Relaxed structures: GeSb2S4

A second layer was laid on a sheet of GeSb2S4, in different stackings. The atoms and the in-plane lattice relaxed, and the threefold axis kept the layers from sliding.

A sheet of GeSb2S4, two layers, parallel, S over S, relaxed in rev-vdW-DF2 (VASP):
14
Lattice="1.921 -3.3272 0 1.921 3.3272 0 0 0 36.9479" pbc="T T F"
S 1.921 -1.109 6.657
Ge 0 0 7.833
S 1.921 1.109 10.063
Sb 1.921 -1.109 11.577
S 0 0 13.404
Sb 1.921 1.109 15.267
S 1.921 -1.109 16.74
S 1.921 -1.109 20.275
Ge 0 0 21.458
S 1.921 1.109 23.658
Sb 1.921 -1.109 25.166
S 0 0 26.997
Sb 1.921 1.109 28.848
S 1.921 -1.109 30.319

A sheet of GeSb2S4, two layers, parallel, S over Sb, relaxed in rev-vdW-DF2 (VASP):
14
Lattice="1.9234 -3.3314 0 1.9234 3.3314 0 0 0 36.2479" pbc="T T F"
S 1.923 -1.11 6.641
Ge 0 0 7.816
S 1.923 1.11 10.025
Sb 1.923 -1.11 11.537
S 0 0 13.36
Sb 1.923 1.11 15.219
S 1.923 -1.11 16.686
S 1.923 1.11 19.615
Ge 1.923 -1.11 20.799
S 0 0 22.994
Sb 1.923 1.11 24.504
S 1.923 -1.11 26.333
Sb 0 0 28.184
S 1.923 1.11 29.651

A sheet of GeSb2S4, two layers, turned 180°, S over Sb, relaxed in rev-vdW-DF2 (VASP):
14
Lattice="1.9245 -3.3334 0 1.9245 3.3334 0 0 0 36.2479" pbc="T T F"
S 1.925 -1.111 6.743
Ge 0 0 7.916
S 1.925 1.111 10.121
Sb 1.925 -1.111 11.632
S 0 0 13.45
Sb 1.925 1.111 15.313
S 1.925 -1.111 16.778
S 1.925 1.111 19.527
Ge 0 0 20.709
S 1.925 -1.111 22.898
Sb 1.925 1.111 24.407
S 0 0 26.233
Sb 1.925 -1.111 28.085
S 1.925 1.111 29.55

A sheet of GeSb2S4, two layers, turned 180°, S over a deeper S, relaxed in rev-vdW-DF2 (VASP):
14
Lattice="1.9241 -3.3326 0 1.9241 3.3326 0 0 0 36.2479" pbc="T T F"
S 1.924 -1.111 6.722
Ge 0 0 7.895
S 1.924 1.111 10.101
Sb 1.924 -1.111 11.613
S 0 0 13.431
Sb 1.924 1.111 15.294
S 1.924 -1.111 16.762
S 0 0 19.544
Ge 1.924 -1.111 20.726
S 1.924 1.111 22.918
Sb 0 0 24.427
S 1.924 -1.111 26.254
Sb 1.924 1.111 28.106
S 0 0 29.571
